Relaxed structures: Al4PAsSb2

In Al4PAsSb2, one P atom in 4 was replaced by Si or Ge. All runs used one cell of 32 atoms, in which the atoms and the lattice relaxed.

Si substituting for P in Al4PAsSb2 (R3m), 1 in 4, relaxed in PBE (VASP):
{"group": "R3m", "cell": {"a": 8.354, "c": 41.561}, "sites": [["Al", "3a", 0, 0, 0.0079], ["Al", "3a", 0, 0, 0.249], ["Al", "3a", 0, 0, 0.4927], ["Al", "3a", 0, 0, 0.7475], ["Al", "9b", 0.0015, 0.5007, 0.7476], ["Al", "9b", 0.0019, 0.501, 0.2502], ["Al", "9b", 0.167, 0.3341, 0.8262], ["Al", "9b", 0.1673, 0.3345, 0.3416], ["As", "3a", 0, 0, 0.4332], ["As", "9b", 0.1669, 0.3338, 0.7671], ["P", "9b", 0.1672, 0.3344, 0.0233], ["Sb", "3a", 0, 0, 0.1854], ["Sb", "3a", 0, 0, 0.9422], ["Sb", "9b", 0, 0.5, 0.1857], ["Sb", "9b", 0.0038, 0.5019, 0.9424], ["Si", "3a", 0, 0, 0.6895]]}

Ge substituting for P in Al4PAsSb2 (R3m), 1 in 4, relaxed in PBE (VASP):
{"group": "R3m", "cell": {"a": 8.366, "c": 41.553}, "sites": [["Al", "3a", 0, 0, 0.252], ["Al", "3a", 0, 0, 0.5072], ["Al", "3a", 0, 0, 0.7512], ["Al", "3a", 0, 0, 0.9923], ["Al", "9b", 0.0007, 0.5003, 0.507], ["Al", "9b", 0.1673, 0.3345, 0.5857], ["Al", "9b", 0.1674, 0.3348, 0.3253], ["Al", "9b", 0.1676, 0.3352, 0.083], ["As", "3a", 0, 0, 0.5668], ["As", "9b", 0.0008, 0.5004, 0.5661], ["Ge", "3a", 0, 0, 0.3108], ["P", "9b", 0.001, 0.5005, 0.31], ["Sb", "3a", 0, 0, 0.0578], ["Sb", "3a", 0, 0, 0.8147], ["Sb", "9b", 0.1667, 0.3334, 0.1476], ["Sb", "9b", 0.1687, 0.3375, 0.3911]]}
